Crystal record: HfTi2Nb2N5 (R-3m)

The starting structure is that of TiN (Fm-3m), with 1/5 of the Ti replaced by Hf and 2/5 of the Ti replaced by Nb in one ordered arrangement.

PBEsol: plane-wave DFT (Quantum ESPRESSO), gave the structure
PET-MAD-S 1.6: machine-learned potential, relaxed for itself

Computing times, on virtual CPUs of a shared server
Method | k-points | One run
PBEsol (Quantum ESPRESSO) | 11×11×11 | 5.9 min on 8 CPUs
PET-MAD-S 1.6 | n/a | under 1 s on 1 CPU
One run is the wall time to compute the 10-atom cell from scratch, at fixed geometry with those k-points, plus any analysis of its bands, orbitals and charges, which differs between methods.

A machine-learned potential finds that this structure, once disturbed, distorts and gains at least 11 meV per atom. The density of states is a broadened average over interpolated bands, and can be 20% or more from the value at the Fermi level itself.

The crystal is trigonal (R-3m). Its primitive cell in fractional coordinates:
a, b, c = 3.063, 3.063, 12.683 Å; α, β, γ = 96.94°, 90°, 120°
N 0.2983 0.5965 0.8948
N 0.902 0.804 0.7061
N 0.5 0 0.5
N 0.098 0.196 0.2939
N 0.7017 0.4035 0.1052
Ti 0.599 0.198 0.797
Ti 0.401 0.802 0.203
Nb 0.2015 0.403 0.6045
Nb 0.7985 0.597 0.3955
Hf 0 0 0

Formation energy (eV/atom): PBEsol gives −1.651, PET-MAD-S 1.6 gives −1.635
Volume per atom (Å³): PBEsol gives 10.21, PET-MAD-S 1.6 gives 10.49
Bulk modulus (GPa): PET-MAD-S 1.6 gives 242
Density of states at E_F (states/eV per atom): PBEsol gives 0.35

It has no band gap in PBEsol, and the states at the Fermi level are mainly Ti d and Nb d.

At 0 K, PET-MAD-S 1.6 finds it unstable, with imaginary vibration in a supercell of 40 atoms (down to 201i cm⁻¹).